Relaxed structures: ScMn2Al4

In ScMn2Al4, a fraction x of the Sc atoms was replaced by Hf. Every composition used one cell of 14 atoms with 2 of these sites, and the atoms and the lattice relaxed.

ScMn2Al4 (I4/mmm), spin-polarized, relaxed in PBEsol (VASP):
{"group": "I4/mmm", "cell": {"a": 6.373, "c": 5.083}, "sites": [["Al", "8h", 0.1999, 0.1999, 0.5], ["Mn", "4d", 0, 0.5, 0.25], ["Sc", "2a", 0, 0, 0]]}

ScMn2Al4 (I4/mmm), spin-polarized, relaxed in rVV10 (our DFT code):
{"group": "I4/mmm", "cell": {"a": 6.422, "c": 5.132}, "sites": [["Al", "8h", 0.1994, 0.1994, 0.5], ["Mn", "4d", 0, 0.5, 0.25], ["Sc", "2a", 0, 0, 0]]}

HfScMn4Al8 (P4/mmm), spin-polarized, relaxed in rVV10 (our DFT code):
{"group": "P4/mmm", "cell": {"a": 6.43, "c": 5.113}, "sites": [["Al", "4j", 0.3003, 0.3003, 0], ["Al", "4k", 0.1988, 0.1988, 0.5], ["Hf", "1a", 0, 0, 0], ["Mn", "4i", 0, 0.5, 0.2514], ["Sc", "1d", 0.5, 0.5, 0.5]]}

HfScMn4Al8 (P4/mmm), spin-polarized, relaxed in r2SCAN (our DFT code) (doubtful):
{"group": "P4/mmm", "cell": {"a": 6.491, "c": 5.127}, "sites": [["Al", "4j", 0.3008, 0.3008, 0], ["Al", "4k", 0.1977, 0.1977, 0.5], ["Hf", "1a", 0, 0, 0], ["Mn", "4i", 0, 0.5, 0.2509], ["Sc", "1d", 0.5, 0.5, 0.5]]}

HfMn2Al4 (I4/mmm), spin-polarized, relaxed in PBEsol (VASP):
{"group": "I4/mmm", "cell": {"a": 6.387, "c": 5.043}, "sites": [["Al", "8h", 0.1999, 0.1999, 0.5], ["Hf", "2a", 0, 0, 0], ["Mn", "4d", 0, 0.5, 0.25]]}

HfMn2Al4 (I4/mmm), spin-polarized, relaxed in rVV10 (our DFT code):
{"group": "I4/mmm", "cell": {"a": 6.442, "c": 5.093}, "sites": [["Al", "8h", 0.1992, 0.1992, 0.5], ["Hf", "2a", 0, 0, 0], ["Mn", "4d", 0, 0.5, 0.25]]}

HfMn2Al4 (I4/mmm), spin-polarized, relaxed in r2SCAN (our DFT code) (doubtful):
{"group": "I4/mmm", "cell": {"a": 6.484, "c": 5.103}, "sites": [["Al", "8h", 0.1989, 0.1989, 0.5], ["Hf", "2a", 0, 0, 0], ["Mn", "4d", 0, 0.5, 0.25]]}
